Relaxed structures: ScGeSbTe4

In a sheet of ScGeSbTe4, every Sb atom was replaced by Ga or In. Each began in the structure of ScGeSbTe4, and the atoms and the in-plane lattice relaxed within its symmetry.

A sheet of ScGeGaTe4, unstable to distortion according to a learned potential, relaxed in PBEsol (VASP):
7
Lattice="-3.9666 0 0 1.9833 -3.4352 0 0 0 23.3537" pbc="T T F"
Te -1.983 -1.145 6.364
Sc 0 0 7.964
Ga 0 -2.29 9.752
Te -1.983 -1.145 11.17
Te 0 0 13.895
Ge 0 -2.29 15.595
Te -1.983 -1.145 17.211

A sheet of ScGeInTe4, unstable to distortion according to a learned potential, relaxed in PBEsol (VASP):
7
Lattice="-4.0376 0 0 2.0188 -3.4967 0 0 0 23.5662" pbc="T T F"
Te -2.019 -1.166 6.293
Sc 0 0 7.825
In 0 -2.331 9.927
Te -2.019 -1.166 11.583
Te 0 0 14.042
Ge 0 -2.331 15.725
Te -2.019 -1.166 17.304

A sheet of ScGeGaTe4, held on the lattice of ScGeSbTe4, relaxed in PBEsol (VASP):
7
Lattice="-4.139 0 0 2.0695 -3.5845 0 0 0 23.5236" pbc="T T F"
Te -2.07 -1.195 6.734
Sc 0 0 8.232
Ga 0 -2.39 9.938
Te -2.07 -1.195 11.313
Te 0 0 13.84
Ge 0 -2.39 15.491
Te -2.07 -1.195 17.04
